Orthorhombic K2FeSn2O6 from first principles

The starting structure is that of K2ZnGe2O6 (C2221), with Zn replaced by Fe, and Ge replaced by Sn.

VASP relaxed the atoms and the lattice in PBE+U, with PBE PAW potentials (O, K_sv, Fe_pv, Sn_d), a 520 eV cutoff, Gaussian smearing of 0.05 eV, U = 5.3 eV on Fe d and 4×4×2 k-points along the computed cell's own vectors. r2SCAN was run once at that geometry, with no U, from the same starting spins. The spins are collinear and spin–orbit coupling is left out, so no moment has an orbital part. An atom's moment is the part within a sphere round it, so the atoms' moments needn't add up to the cell's. In a test, such moments on V to Ni lay typically 0.2 to 0.4 μB from measured ordered moments. In a test, a search of spin orders like the one below ended with antiparallel spins for three in four known antiferromagnets, and with parallel ones for seven in eight ferromagnets.

Computing times, on virtual CPUs of a shared server
Method | k-points | Work | Runs | Total CPU time
PBE+U (VASP) | 4×4×2 | 1 cell of 22 atoms, relaxed | 5 | 7.6 h
r2SCAN (VASP) | 4×4×2 | 1 cell of 22 atoms, fixed geometry | 1 | 94 min
A total includes any relaxation, mostly from another method's geometry, and further runs for band edges, spin states, other properties or references, whose cells and meshes can differ.

The PBE+U formation energy is against the pure elements, each relaxed by the same method but with no U on Fe. It includes the fitted corrections of Wang et al. (2021) that the Materials Project uses: −0.687 eV for each O and −2.256 eV for each Fe. In a test on known compounds, such values lay typically 0.05 eV per atom from measured enthalpies, and over 0.18 in one case of ten. It doesn't show whether the crystal is stable against other compounds.

The crystal is orthorhombic (C2221). Its 22-atom cell in JSON:
{"lattice_angstrom": [[3.4782, -5.4654, 0.0], [3.4782, 5.4654, 0.0], [0.0, 0.0, 11.3964]], "species": ["O", "O", "O", "O", "O", "O", "O", "O", "O", "O", "O", "O", "K", "K", "K", "K", "Fe", "Fe", "Sn", "Sn", "Sn", "Sn"], "fractional": [[0.6293, 0.9282, 0.2849], [0.481, 0.721, 0.6199], [0.721, 0.481, 0.3801], [0.3707, 0.0718, 0.7849], [0.9757, 0.9757, 0.5], [0.519, 0.279, 0.1199], [0.113, 0.887, 0.25], [0.279, 0.519, 0.8801], [0.0243, 0.0243, 0.0], [0.887, 0.113, 0.75], [0.0718, 0.3707, 0.2151], [0.9282, 0.6293, 0.7151], [0.7567, 0.3964, 0.9144], [0.6036, 0.2433, 0.5856], [0.2433, 0.6036, 0.4144], [0.3964, 0.7567, 0.0856], [0.7318, 0.2682, 0.25], [0.2682, 0.7318, 0.75], [0.8367, 0.8101, 0.3505], [0.1899, 0.1633, 0.1495], [0.1633, 0.1899, 0.8505], [0.8101, 0.8367, 0.6495]]}

Spin moments in μB, in the same order of atoms:
PBE+U: 0.02 0.03 0.03 0.02 0.00 0.03 0.00 0.03 0.00 0.00 0.02 0.02 0.00 0.00 0.00 0.00 3.72 3.72 0.01 0.01 0.01 0.01
r2SCAN: 0.06 0.07 0.07 0.06 0.00 0.07 −0.01 0.07 0.00 −0.01 0.06 0.06 0.00 0.00 0.00 0.00 3.70 3.70 0.00 0.00 0.00 0.00

Property | Method and value
Net spin moment of the 22-atom cell | PBE+U gives 8.00 μB, r2SCAN gives 8.16 μB
Formation energy | PBE+U gives −1.834 eV/atom
Volume | PBE+U gives 19.69 Å³ per atom

In PBE+U the state given has parallel spins, and a gap at the computed k-points. Its spins started with sizes of 5 μB on Fe. The crystal was first relaxed from a start with parallel spins, and one other pattern of signs was then tried at that geometry. The first state is the one given. The other had antiparallel spins that cancel, and lay within 1 meV per atom of Fe of it, above or below. So small a difference leaves the true order open. The relaxation kept the symmetry of the atoms and their starting spins. Any distortions of under 0.02 Å were then averaged out.